Relaxed structures: ScMn2Sb2

Biaxial strain was applied to ScMn2Sb2 in the (0001) plane. Positive strain is tensile. The atoms and the rest of the lattice relaxed, so that the only stress is the imposed one.

ScMn2Sb2 (P-3m1), spin-polarized, relaxed in PBEsol (GPAW):
{"group": "P-3m1", "cell": {"a": 4.26, "c": 6.699}, "sites": [["Mn", "2d", "1/3", "2/3", 0.6252], ["Sb", "2d", "1/3", "2/3", 0.2395], ["Sc", "1a", 0, 0, 0]]}

ScMn2Sb2 (P-3m1), -2.4% biaxial strain in the (0001) plane, spin-polarized, relaxed in PBEsol (GPAW):
{"group": "P-3m1", "cell": {"a": 4.158, "c": 6.942}, "sites": [["Mn", "2d", "1/3", "2/3", 0.6092], ["Sb", "2d", "1/3", "2/3", 0.237], ["Sc", "1a", 0, 0, 0]]}

ScMn2Sb2 (P-3m1), -1.2% biaxial strain in the (0001) plane, spin-polarized, relaxed in PBEsol (GPAW):
{"group": "P-3m1", "cell": {"a": 4.209, "c": 6.799}, "sites": [["Mn", "2d", "1/3", "2/3", 0.6183], ["Sb", "2d", "1/3", "2/3", 0.2386], ["Sc", "1a", 0, 0, 0]]}

ScMn2Sb2 (P-3m1), +1.2% biaxial strain in the (0001) plane, spin-polarized, relaxed in PBEsol (GPAW):
{"group": "P-3m1", "cell": {"a": 4.311, "c": 6.617}, "sites": [["Mn", "2d", "1/3", "2/3", 0.6311], ["Sb", "2d", "1/3", "2/3", 0.2399], ["Sc", "1a", 0, 0, 0]]}

ScMn2Sb2 (P-3m1), +2.4% biaxial strain in the (0001) plane, spin-polarized, relaxed in PBEsol (GPAW):
{"group": "P-3m1", "cell": {"a": 4.362, "c": 6.546}, "sites": [["Mn", "2d", "1/3", "2/3", 0.6366], ["Sb", "2d", "1/3", "2/3", 0.2402], ["Sc", "1a", 0, 0, 0]]}

ScMn2Sb2 (P-3m1), +2.4% biaxial strain in the (0001) plane, other dimensions held, spin-polarized, relaxed in PBEsol (GPAW):
{"group": "P-3m1", "cell": {"a": 4.362, "c": 6.698}, "sites": [["Mn", "2d", "1/3", "2/3", 0.6307], ["Sb", "2d", "1/3", "2/3", 0.2405], ["Sc", "1a", 0, 0, 0]]}
